Relaxed structures: La2Ag2O5

Films of La2Ag2O5 with (100) faces were cut to different thicknesses. Each has the bulk's composition, and bare surfaces. Indices refer to the conventional cell of the ordered crystal (C2/m). The in-plane lattice was held at the bulk's, and all atoms relaxed.

La2Ag2O5 (C2/m), relaxed in r2SCAN+D3(BJ) (our DFT code):
{"group": "C2/m", "cell": {"a": 13.051, "b": 4.235, "c": 5.208, "beta": 110.41}, "sites": [["Ag", "4i", 0.1067, 0, 0.4022], ["La", "4i", 0.1185, 0.5, 0.8981], ["O", "2a", 0, 0, 0], ["O", "4i", 0.0923, 0.5, 0.3788], ["O", "4i", 0.1939, 0, 0.8221]]}

La2Ag2O5 (C2/m), relaxed in AM05 (SIESTA):
{"group": "C2/m", "cell": {"a": 13.143, "b": 4.235, "c": 5.239, "beta": 110.88}, "sites": [["Ag", "4i", 0.106, 0, 0.405], ["La", "4i", 0.1178, 0.5, 0.9001], ["O", "2a", 0, 0, 0], ["O", "4i", 0.0886, 0.5, 0.3726], ["O", "4i", 0.193, 0, 0.8256]]}

The (100) surface of La2Ag2O5 (C2/m), 6.1 Å film, relaxed in r2SCAN (our DFT code):
9
Lattice="4.2514 0 0 0 5.2254 0 0 0 17.7546" pbc="T T F"
O 2.126 0.545 6.62
La 0 1.155 7.459
Ag 2.126 3.927 7.602
O 0 3.828 7.791
O 2.126 2.293 8.877
O 0 0.758 9.963
Ag 2.126 0.659 10.153
La 0 3.431 10.296
O 2.126 4.041 11.135

The (100) surface of La2Ag2O5 (C2/m), 6.1 Å film, relaxed in PBEsol (our DFT code):
9
Lattice="4.2212 0 0 0 5.1691 0 0 0 17.7546" pbc="T T F"
O 2.111 0.544 6.626
La 0 1.145 7.473
Ag 2.111 3.898 7.619
O 0 3.777 7.803
O 2.111 2.268 8.877
O 0 0.759 9.951
Ag 2.111 0.638 10.135
La 0 3.392 10.282
O 2.111 3.992 11.129

The (100) surface of La2Ag2O5 (C2/m), 6.1 Å film, relaxed in r2SCAN+D3(BJ) (our DFT code):
9
Lattice="4.2374 0 0 0 5.2055 0 0 0 17.7546" pbc="T T F"
O 2.119 0.551 6.609
La 0 1.159 7.454
Ag 2.119 3.916 7.599
O 0 3.813 7.79
O 2.119 2.284 8.877
O 0 0.756 9.964
Ag 2.119 0.652 10.156
La 0 3.409 10.3
O 2.119 4.017 11.146

The (100) surface of La2Ag2O5 (C2/m), 6.1 Å film, relaxed in AM05 (SIESTA):
9
Lattice="4.2351 0 0 0 5.2387 0 0 0 17.7546" pbc="T T F"
O 2.118 0.553 6.614
La 0 1.161 7.48
Ag 2.118 3.941 7.588
O 0 3.821 7.81
O 2.118 2.299 8.877
O 0 0.776 9.945
Ag 2.118 0.656 10.166
La 0 3.436 10.274
O 2.118 4.044 11.14

The (100) surface of La2Ag2O5 (C2/m), 12.3 Å film, relaxed in r2SCAN (our DFT code):
18
Lattice="4.2514 0 0 0 5.2254 0 0 0 23.8839" pbc="T T F"
O 2.126 0.571 6.646
La 0 1.14 7.439
Ag 2.126 3.888 7.544
O 0 3.767 7.665
O 2.126 2.397 9.018
O 0 0.703 9.881
Ag 2.126 0.666 10.131
La 0 3.361 10.329
O 2.126 4.179 11.301
O 0 2.699 12.583
La 2.126 3.517 13.554
Ag 0 0.987 13.753
O 2.126 0.95 14.002
O 0 4.482 14.866
O 2.126 3.112 16.219
Ag 0 2.99 16.34
La 2.126 0.513 16.445
O 0 1.082 17.238

The (100) surface of La2Ag2O5 (C2/m), 12.3 Å film, relaxed in PBEsol (our DFT code):
18
Lattice="4.2212 0 0 0 5.1691 0 0 0 23.8839" pbc="T T F"
O 2.111 0.569 6.67
La 0 1.132 7.468
Ag 2.111 3.857 7.578
O 0 3.716 7.697
O 2.111 2.383 9.045
O 0 0.703 9.882
Ag 2.111 0.643 10.115
La 0 3.328 10.339
O 2.111 4.137 11.308
O 0 2.667 12.575
La 2.111 3.476 13.545
Ag 0 0.992 13.769
O 2.111 0.932 14.002
O 0 4.421 14.839
O 2.111 3.089 16.187
Ag 0 2.947 16.306
La 2.111 0.503 16.416
O 0 1.066 17.214

The (100) surface of La2Ag2O5 (C2/m), 12.3 Å film, relaxed in r2SCAN+D3(BJ) (our DFT code):
18
Lattice="4.2374 0 0 0 5.2055 0 0 0 23.8839" pbc="T T F"
O 2.119 0.605 6.648
La 0 1.174 7.452
Ag 2.119 3.912 7.563
O 0 3.786 7.68
O 2.119 2.409 9.021
O 0 0.729 9.898
Ag 2.119 0.694 10.158
La 0 3.374 10.335
O 2.119 4.178 11.313
O 0 2.674 12.571
La 2.119 3.479 13.549
Ag 0 0.953 13.725
O 2.119 0.918 13.986
O 0 4.444 14.863
O 2.119 3.066 16.204
Ag 0 2.94 16.321
La 2.119 0.473 16.432
O 0 1.042 17.236

The (100) surface of La2Ag2O5 (C2/m), 12.3 Å film, relaxed in AM05 (SIESTA):
18
Lattice="4.2351 0 0 0 5.2387 0 0 0 23.8839" pbc="T T F"
O 2.118 0.566 6.651
La 0 1.142 7.462
Ag 2.118 3.887 7.539
O 0 3.737 7.699
O 2.118 2.403 9.035
O 0 0.709 9.866
Ag 2.118 0.653 10.132
La 0 3.365 10.323
O 2.118 4.172 11.296
O 0 2.724 12.588
La 2.118 3.531 13.561
Ag 0 1.004 13.752
O 2.118 0.948 14.018
O 0 4.493 14.849
O 2.118 3.159 16.185
Ag 0 3.008 16.345
La 2.118 0.515 16.422
O 0 1.091 17.233

The (100) surface of La2Ag2O5 (C2/m), 18.4 Å film, relaxed in r2SCAN (our DFT code):
27
Lattice="4.2514 0 0 0 5.2254 0 0 0 30.0132" pbc="T T F"
O 2.126 0.562 6.629
La 0 1.137 7.426
Ag 2.126 3.886 7.533
O 0 3.767 7.653
O 2.126 2.379 8.987
O 0 0.701 9.877
Ag 2.126 0.657 10.115
La 0 3.357 10.316
O 2.126 4.155 11.262
O 0 2.757 12.607
La 2.126 3.516 13.544
Ag 0 0.98 13.709
O 2.126 0.915 13.896
O 0 4.586 15.007
O 2.126 3.031 16.118
Ag 0 2.966 16.304
La 2.126 0.43 16.469
O 0 1.188 17.406
O 2.126 5.016 18.751
La 0 0.589 19.697
Ag 2.126 3.289 19.898
O 0 3.245 20.136
O 2.126 1.567 21.026
O 0 0.179 22.36
Ag 2.126 0.06 22.48
La 0 2.809 22.587
O 2.126 3.384 23.384

The (100) surface of La2Ag2O5 (C2/m), 18.4 Å film, relaxed in PBEsol (our DFT code):
27
Lattice="4.2212 0 0 0 5.1691 0 0 0 30.0132" pbc="T T F"
O 2.111 0.573 6.671
La 0 1.141 7.473
Ag 2.111 3.865 7.581
O 0 3.727 7.701
O 2.111 2.379 9.035
O 0 0.712 9.893
Ag 2.111 0.646 10.115
La 0 3.336 10.343
O 2.111 4.128 11.289
O 0 2.735 12.614
La 2.111 3.482 13.554
Ag 0 0.988 13.735
O 2.111 0.897 13.919
O 0 4.536 15.007
O 2.111 3.007 16.094
Ag 0 2.916 16.279
La 2.111 0.421 16.459
O 0 1.169 17.399
O 2.111 4.945 18.724
La 0 0.567 19.67
Ag 2.111 3.257 19.898
O 0 3.192 20.12
O 2.111 1.525 20.978
O 0 0.177 22.312
Ag 2.111 0.038 22.432
La 0 2.763 22.54
O 2.111 3.331 23.342

The (100) surface of La2Ag2O5 (C2/m), 18.4 Å film, relaxed in r2SCAN+D3(BJ) (our DFT code):
27
Lattice="4.2374 0 0 0 5.2055 0 0 0 30.0132" pbc="T T F"
O 2.119 0.612 6.651
La 0 1.186 7.46
Ag 2.119 3.926 7.57
O 0 3.805 7.688
O 2.119 2.407 9.009
O 0 0.744 9.915
Ag 2.119 0.704 10.164
La 0 3.387 10.34
O 2.119 4.173 11.292
O 0 2.755 12.611
La 2.119 3.502 13.557
Ag 0 0.973 13.699
O 2.119 0.915 13.893
O 0 4.568 15.007
O 2.119 3.016 16.12
Ag 0 2.958 16.315
La 2.119 0.429 16.456
O 0 1.176 17.402
O 2.119 4.964 18.721
La 0 0.544 19.673
Ag 2.119 3.227 19.849
O 0 3.187 20.098
O 2.119 1.523 21.005
O 0 0.126 22.325
Ag 2.119 0.005 22.444
La 0 2.745 22.553
O 2.119 3.319 23.362

The (100) surface of La2Ag2O5 (C2/m), 18.4 Å film, relaxed in AM05 (SIESTA):
27
Lattice="4.2351 0 0 0 5.2387 0 0 0 30.0132" pbc="T T F"
O 2.118 0.548 6.641
La 0 1.128 7.456
Ag 2.118 3.873 7.53
O 0 3.728 7.691
O 2.118 2.38 9.015
O 0 0.697 9.866
Ag 2.118 0.635 10.12
La 0 3.352 10.317
O 2.118 4.145 11.265
O 0 2.778 12.615
La 2.118 3.528 13.56
Ag 0 0.987 13.703
O 2.118 0.893 13.931
O 0 4.597 15.007
O 2.118 3.063 16.082
Ag 0 2.969 16.31
La 2.118 0.428 16.453
O 0 1.178 17.398
O 2.118 5.05 18.748
La 0 0.604 19.697
Ag 2.118 3.32 19.893
O 0 3.259 20.148
O 2.118 1.576 20.998
O 0 0.228 22.322
Ag 2.118 0.083 22.483
La 0 2.827 22.557
O 2.118 3.408 23.372
